Relaxed structures: Mg7Se2Te5

Shear strain was applied to Mg7Se2Te5 between [11-20] and [0001]. The strain is the decrease of the right angle between them, in hundredths of a radian. Indices refer to the conventional cell of the ordered crystal (R3m). Only the atoms relaxed in the strained cells.

Mg7Se2Te5 (R3m), relaxed in HSE06:
{"group": "R3m", "cell": {"a": 4.464, "c": 76.741}, "sites": [["Mg", "3a", 0, 0, 0.0752], ["Mg", "3a", 0, 0, 0.2104], ["Mg", "3a", 0, 0, 0.359], ["Mg", "3a", 0, 0, 0.5009], ["Mg", "3a", 0, 0, 0.6428], ["Mg", "3a", 0, 0, 0.7846], ["Mg", "3a", 0, 0, 0.9266], ["Se", "3a", 0, 0, 0.1768], ["Se", "3a", 0, 0, 0.7511], ["Te", "3a", 0, 0, 0.0388], ["Te", "3a", 0, 0, 0.3226], ["Te", "3a", 0, 0, 0.4645], ["Te", "3a", 0, 0, 0.6064], ["Te", "3a", 0, 0, 0.8902]]}

Mg7Se2Te5 (R3m), +1.8% shear strain between [11-20] and [0001], relaxed in HSE06:
14
Lattice="2.232 0.0201 3.8659 4.4639 0.0402 0 -2.0017 25.56 1.2886" pbc="T T T"
Se 2.296 6.497 1.289
Mg 2.316 9.074 1.289
Te 2.366 17.177 1.289
Mg 2.415 19.971 1.289
Mg 4.498 2.012 2.577
Te 4.544 10.106 2.577
Mg 0.12 12.86 2.577
Te 0.178 20.956 2.577
Mg 0.223 23.751 2.577
Te 2.261 2.996 3.866
Mg 2.297 5.79 3.866
Se 2.35 13.587 3.866
Mg 2.37 16.163 3.866
Te 2.45 24.777 3.866

Mg7Se2Te5 (R3m), +1.8% shear strain between [11-20] and [0001], relaxed in PBEsol:
14
Lattice="2.2237 0.02 3.8516 4.4475 0.04 0 -1.9944 25.4661 1.2839" pbc="T T T"
Se 2.285 6.468 1.284
Mg 2.306 9.038 1.284
Te 2.358 17.109 1.284
Mg 2.409 19.893 1.284
Mg 4.479 2.009 2.568
Te 4.525 10.072 2.568
Mg 0.124 12.816 2.568
Te 0.179 20.88 2.568
Mg 0.221 23.664 2.568
Te 2.25 2.995 3.851
Mg 2.288 5.78 3.852
Se 2.345 13.525 3.852
Mg 2.363 16.095 3.852
Te 2.439 24.691 3.852

Mg7Se2Te5 (R3m), +1.8% shear strain between [11-20] and [0001], relaxed in r2SCAN:
14
Lattice="2.2322 0.0201 3.8662 4.4643 0.0402 0 -2.0019 25.5578 1.2887" pbc="T T T"
Se 2.296 6.498 1.289
Mg 2.316 9.073 1.289
Te 2.366 17.173 1.289
Mg 2.416 19.968 1.289
Mg 4.498 2.013 2.577
Te 4.544 10.105 2.577
Mg 0.122 12.859 2.578
Te 0.178 20.954 2.578
Mg 0.223 23.749 2.577
Te 2.26 2.998 3.866
Mg 2.298 5.793 3.866
Se 2.352 13.585 3.866
Mg 2.371 16.159 3.866
Te 2.45 24.775 3.866

Mg7Se2Te5 (R3m), +3.6% shear strain between [11-20] and [0001], relaxed in HSE06:
14
Lattice="2.232 0.0402 3.8659 4.4639 0.0803 0 -1.7715 25.5399 1.2886" pbc="T T T"
Se 2.359 6.517 1.289
Mg 2.401 9.094 1.288
Te 2.499 17.197 1.289
Mg 2.598 19.991 1.289
Mg 4.532 2.051 2.577
Te 4.624 10.146 2.577
Mg 0.241 12.86 2.578
Te 0.356 20.956 2.577
Mg 0.446 23.751 2.577
Te 2.29 3.016 3.866
Mg 2.363 5.81 3.866
Se 2.469 13.607 3.867
Mg 2.508 16.184 3.866
Te 2.668 24.797 3.866

Mg7Se2Te5 (R3m), +3.6% shear strain between [11-20] and [0001], relaxed in PBEsol:
14
Lattice="2.2237 0.04 3.8516 4.4475 0.0801 0 -1.765 25.4461 1.2839" pbc="T T T"
Se 2.347 6.488 1.284
Mg 2.388 9.058 1.283
Te 2.492 17.129 1.284
Mg 2.594 19.913 1.284
Mg 4.51 2.049 2.567
Te 4.602 10.112 2.567
Mg 0.249 12.816 2.569
Te 0.358 20.88 2.568
Mg 0.442 23.664 2.568
Te 2.275 3.015 3.851
Mg 2.352 5.8 3.852
Se 2.467 13.545 3.853
Mg 2.503 16.115 3.852
Te 2.654 24.711 3.851

Mg7Se2Te5 (R3m), +3.6% shear strain between [11-20] and [0001], relaxed in r2SCAN:
14
Lattice="2.2322 0.0402 3.8662 4.4643 0.0803 0 -1.7717 25.5377 1.2887" pbc="T T T"
Se 2.359 6.518 1.289
Mg 2.4 9.093 1.288
Te 2.5 17.193 1.289
Mg 2.599 19.987 1.289
Mg 4.531 2.052 2.577
Te 4.623 10.145 2.577
Mg 0.243 12.859 2.578
Te 0.357 20.954 2.578
Mg 0.446 23.749 2.577
Te 2.289 3.018 3.866
Mg 2.363 5.813 3.866
Se 2.471 13.605 3.867
Mg 2.509 16.18 3.866
Te 2.667 24.795 3.866

Mg7Se2Te5 (R3m), +5.4% shear strain between [11-20] and [0001], relaxed in HSE06:
14
Lattice="2.232 0.0603 3.8659 4.4639 0.1205 0 -1.5413 25.5198 1.2886" pbc="T T T"
Se 2.425 6.538 1.289
Mg 2.485 9.114 1.288
Te 2.631 17.218 1.288
Mg 2.78 20.01 1.288
Mg 4.568 2.091 2.577
Te 4.704 10.187 2.577
Mg 0.36 12.859 2.578
Te 0.533 20.957 2.578
Mg 0.67 23.75 2.577
Te 2.321 3.036 3.866
Mg 2.43 5.83 3.866
Se 2.586 13.628 3.867
Mg 2.644 16.204 3.865
Te 2.886 24.817 3.866

Mg7Se2Te5 (R3m), +5.4% shear strain between [11-20] and [0001], relaxed in PBEsol:
14
Lattice="2.2237 0.06 3.8516 4.4475 0.1201 0 -1.5356 25.4261 1.2839" pbc="T T T"
Se 2.415 6.509 1.284
Mg 2.472 9.078 1.282
Te 2.617 17.15 1.284
Mg 2.775 19.931 1.284
Mg 4.552 2.088 2.566
Te 4.68 10.153 2.566
Mg 0.367 12.815 2.57
Te 0.533 20.88 2.569
Mg 0.666 23.663 2.567
Te 2.311 3.036 3.851
Mg 2.423 5.82 3.851
Se 2.582 13.565 3.855
Mg 2.633 16.135 3.851
Te 2.872 24.732 3.851

Mg7Se2Te5 (R3m), +5.4% shear strain between [11-20] and [0001], relaxed in r2SCAN:
14
Lattice="2.2322 0.0603 3.8662 4.4643 0.1205 0 -1.5414 25.5176 1.2887" pbc="T T T"
Se 2.425 6.539 1.289
Mg 2.484 9.113 1.288
Te 2.631 17.214 1.288
Mg 2.782 20.007 1.289
Mg 4.568 2.092 2.577
Te 4.702 10.186 2.576
Mg 0.362 12.859 2.579
Te 0.534 20.954 2.578
Mg 0.67 23.748 2.577
Te 2.32 3.038 3.866
Mg 2.431 5.832 3.866
Se 2.588 13.626 3.868
Mg 2.645 16.2 3.866
Te 2.886 24.816 3.866
